Crystal record: Pb2Hg2S3Te (Pmmm)

This crystal was derived from Cd2Hg2S3Te (Pmm2; itself made from CdS by substitution) by replacing Cd by Pb.

How was it computed?
VASP relaxed the cell in r2SCAN, with PBE PAW potentials (S, Te, Hg, Pb_d), a 500 eV cutoff, Gaussian smearing of 0.1 eV. That geometry also served for the hybrid HSE06 (VASP). A copy was also relaxed with PBEsol (VASP) and the machine-learned potential SevenNet-l3i5.

Computing times, on virtual CPUs of a shared Intel Xeon server
Method | k-points | One run
r2SCAN (VASP) | 9×6×5 | not given
r2SCAN (GPAW) | 9×6×5 | 3.6 min on 8 CPUs
PBEsol (VASP) | 9×6×5 | not given
SCAN (VASP) | 9×6×5 | not given
TM (VASP) | 9×6×5 | not given
HSE06 (VASP) | 8×6×4 | not given
SevenNet-l3i5 | n/a | under 1 s on 1 CPU
One run is the wall time to compute the 8-atom cell from scratch, at fixed geometry with those k-points, plus any analysis of its bands, orbitals and charges, which differs between methods. HSE06 (VASP) takes its exact exchange from every second k-point along each axis.

A machine-learned potential finds that this structure, once disturbed, distorts and gains at least 61 meV per atom. The formation energy's elemental references include the S8 molecule. HSE06 tends to make a metal's bands too wide and its moments too large, so a GGA is often nearer to measurement. The density of states is a broadened average over interpolated bands, and can be 20% or more from the value at the Fermi level itself.

Where are the atoms?
The crystal is orthorhombic, Pmmm (No. 47), with a = 4.124 Å, b = 6.039 Å, c = 8.263 Å. Its sites are S 2r (0, 1/2, 0.251), 1d (1/2, 0, 1/2); Pb 1f (1/2, 1/2, 0), 1h (1/2, 1/2, 1/2); Te 1b (1/2, 0, 0); Hg 2q (0, 0, 0.270).

What is known of its stability?
At 0 K, SevenNet-l3i5 finds it unstable, with imaginary vibration at the zone centre (down to 101i cm⁻¹).

What does the calculation predict?
Formation energy (eV/atom): r2SCAN gives −0.301, PBEsol gives −0.243, SevenNet-l3i5 gives −0.239
Volume per atom (Å³): r2SCAN gives 25.73, PBEsol gives 24.79, SevenNet-l3i5 gives 26.60
Density of states at E_F (states/eV per atom): r2SCAN gives 0.26, HSE06 gives 0.15, PBEsol gives 0.29

It has no band gap in r2SCAN. It has none in HSE06 either.